Monoclinic Ag2Mn9O19 from first principles

The starting structure is that of Na2Ti9O19 (C2/m), with Ti replaced by Mn, and Na replaced by Ag.

VASP relaxed the atoms and the lattice in PBE+U, with PBE PAW potentials (O, Mn_pv, Ag), a 520 eV cutoff, Gaussian smearing of 0.05 eV, U = 3.9 eV on Mn d and 6×6×2 k-points along the computed cell's own vectors. r2SCAN was run once at that geometry, with no U, from the same starting spins. The spins are collinear and spin–orbit coupling is left out, so no moment has an orbital part. An atom's moment is the part within a sphere round it, so the atoms' moments needn't add up to the cell's. In a test, such moments on V to Ni lay typically 0.2 to 0.4 μB from measured ordered moments. In a test, a search of spin orders like the one below ended with antiparallel spins for three in four known antiferromagnets, and with parallel ones for seven in eight ferromagnets.

Computing times, on virtual CPUs of a shared server
Method | k-points | Work | Runs | Total CPU time
PBE+U (VASP) | 6×6×2 | 1 cell of 30 atoms, relaxed | 5 | 17 h
r2SCAN (VASP) | 6×6×2 | 1 cell of 30 atoms, fixed geometry | 1 | 6.7 h
A total includes any relaxation, mostly from another method's geometry, and further runs for band edges, spin states, other properties or references, whose cells and meshes can differ.

In a metal, r2SCAN tends to overstate moments. The PBE+U formation energy is against the pure elements, each relaxed by the same method but with no U on Mn. It includes the fitted corrections of Wang et al. (2021) that the Materials Project uses: −0.687 eV for each O and −1.668 eV for each Mn. In a test on known compounds, such values lay typically 0.05 eV per atom from measured enthalpies, and over 0.18 in one case of ten. It doesn't show whether the crystal is stable against other compounds.

The crystal is monoclinic (C2/m). Its 30-atom cell in extended XYZ format, in Å:
30
Lattice="6.0332 -1.9486 0.1096 6.0332 1.9486 0.1096 -3.6733 0 14.7398" pbc="T T T"
O 6.558 0 11.005
O 6.945 0 14.919
O 10.055 0 3.93
O 4.685 0 13.189
O -1.662 0 11.029
O 1.448 0 0.04
O 3.708 0 1.77
O -0.406 0 6.05
O 6.268 0 4.37
O 1.835 0 3.954
O 8.429 0 6.213
O 8.168 0 2.204
O 0.225 0 12.755
O 2.125 0 10.589
O 4.197 0 7.479
O -0.057 0 2.229
O 8.45 0 12.73
O 8.799 0 8.909
O -0.036 0 8.746
Mn 6.579 0 13.169
Mn 1.814 0 1.79
Mn -0.178 0 4.121
Mn 10.15 0 1.958
Mn 0.181 0 10.601
Mn -1.837 0 7.37
Mn 8.212 0 4.358
Mn 8.571 0 10.838
Mn -1.757 0 13.001
Ag 6.381 0 6.983
Ag 2.013 0 7.976

Spin moments in μB, in the same order of atoms:
PBE+U: −0.18 −0.23 −0.08 −0.18 −0.08 −0.23 −0.18 −0.16 −0.18 −0.18 −0.17 −0.20 −0.20 −0.18 0.00 −0.10 −0.10 −0.16 −0.17 3.36 3.36 3.43 3.41 3.48 3.82 3.48 3.43 3.41 −0.08 −0.08
r2SCAN: −0.09 0.02 0.02 −0.04 0.02 0.02 −0.04 −0.10 −0.06 −0.09 −0.10 −0.09 −0.09 −0.06 0.02 0.02 0.02 −0.10 −0.10 3.01 3.01 3.11 3.10 3.14 3.57 3.14 3.11 3.10 −0.12 −0.12

Net spin moment of the 30-atom cell: PBE+U gives 28.44 μB, r2SCAN gives 27.93 μB
Formation energy: PBE+U gives −1.539 eV/atom
Volume: PBE+U gives 11.60 Å³ per atom

In PBE+U the state given has parallel spins, and no gap or one of under 0.1 eV. Its spins started with sizes of 5 μB on Mn. The crystal was first relaxed from a start with parallel spins, and two other patterns of signs were then tried at that geometry. The first state is the one given. The nearest other had antiparallel spins that don't cancel, with a net moment of 3.74 μB for this cell, and lay 72 meV per atom of Mn above it. An order that wasn't tried may lie lower. The relaxation kept the symmetry of the atoms and their starting spins. Any distortions of under 0.02 Å were then averaged out. r2SCAN reached another spin state than PBE+U did.